Relaxed structures: Ba2TiTaO6

In Ba2TiTaO6, every Ti atom was replaced by Al, Sc, Fe or Sb. Each began in the structure of Ba2TiTaO6, and the atoms and the lattice relaxed within its symmetry.

Ba2SbTaO6 (P4/mmm), unstable to distortion according to a learned potential, relaxed in PBE (VASP):
{"group": "P4/mmm", "cell": {"a": 4.235, "c": 8.628}, "sites": [["Ba", "2g", 0, 0, 0.246], ["O", "2e", 0, 0.5, 0.5], ["O", "2f", 0, 0.5, 0], ["O", "2h", 0.5, 0.5, 0.2734], ["Sb", "1c", 0.5, 0.5, 0], ["Ta", "1d", 0.5, 0.5, 0.5]]}

Ba2AlTaO6 (P4/mmm), held on the lattice of Ba2TiTaO6, relaxed in PBE (VASP):
{"group": "P4/mmm", "cell": {"a": 4.074, "c": 8.175}, "sites": [["Al", "1c", 0.5, 0.5, 0], ["Ba", "2g", 0, 0, 0.2244], ["O", "2e", 0, 0.5, 0.5], ["O", "2f", 0, 0.5, 0], ["O", "2h", 0.5, 0.5, 0.2559], ["Ta", "1d", 0.5, 0.5, 0.5]]}
